TaCoAg2Al4 (P4/mmm)

TaCoAg2Al4 was derived from TiCoNi2Al4 (P4/mmm; itself made from NiAl by substitution) by replacing Ti by Ta, then replacing Ni by Ag.

Structure relaxed by PBEsol in the program VASP. Also run on that structure: r2SCAN (GPAW). Relaxed separately: the machine-learned potential MACE-MPA-0.

Computing times, on virtual CPUs of a shared Intel Xeon server
Method | k-points | One run
PBEsol (VASP) | 9×9×6 | not given
r2SCAN (GPAW) | 9×9×6 | 3.8 min on 8 CPUs
MS-PBEl (VASP) | 9×9×6 | not given
MACE-MPA-0 | n/a | under 1 s on 1 CPU
PBEsol+DMFT (w2dynamics) | 10×10×6 | not given
One run is the wall time to compute the 8-atom cell from scratch, at fixed geometry with those k-points, plus any analysis of its bands, orbitals and charges, which differs between methods. DMFT's k-points and times are for primitive cells, which can have fewer atoms, and one run covers its bands and all the iterations of its loop.

The anisotropy is the energy with the spins across an axis, as a mean over such directions, less that with them along it. Here that axis is the crystal's main axis of symmetry. It is the spin-orbit part alone, with no dipolar or shape energy, for a perfectly ordered crystal at 0 K, from the magnetic force theorem on a finer k-mesh than the one listed (in the first method, 17×17×8). In tests on 17 metals, PBEsol gave the measured sign for 16, but came within a factor of two for only 10. Bulk TaCoAg2Al4 was computed with parallel spins. At its relaxed geometry under PBEsol, the lower of two antiparallel starts ends within 15 meV per magnetic atom, so the true order is left open.

The crystal is tetragonal (P4/mmm). Its primitive cell in extended XYZ format, in Å:
8
Lattice="3.908 0 0 0 3.908 0 0 0 7.9553" pbc="T T T"
Al 1.954 0 6.074
Al 0 1.954 6.074
Al 1.954 0 1.881
Al 0 1.954 1.881
Ta 1.954 1.954 0
Co 0 0 0
Ag 0 0 3.978
Ag 1.954 1.954 3.978

Property | PBEsol | MACE-MPA-0 | r2SCAN
Formation energy (eV/atom) | −0.131 | −0.143 | n/a
Spin moment per atom (μB) | 0.21 | n/a | 0.27
Volume per atom (Å³) | 15.19 | 15.39 | n/a
Magnetocrystalline anisotropy (positive for an easy axis), in meV/atom | −0.060 | n/a | n/a

It has no band gap in PBEsol, and the states at the Fermi level are mainly Co d and Ta d. The force field EAM has no result, as it relaxes the parent to another structure. Dynamical mean-field theory (PBEsol+DMFT in w2dynamics; U = 7.3 eV and J = 0.88 eV on Co d) describes the paramagnet at 600 K. Such results depend on U and J. The paramagnet is a metal whose quasiparticles are damped, so its mass enhancement is rough. It has a mass enhancement of 1.8 and unscreened d moments of up to 0.8 μB.

At 0 K, MACE-MPA-0 finds no imaginary vibration in a supercell of 32 atoms.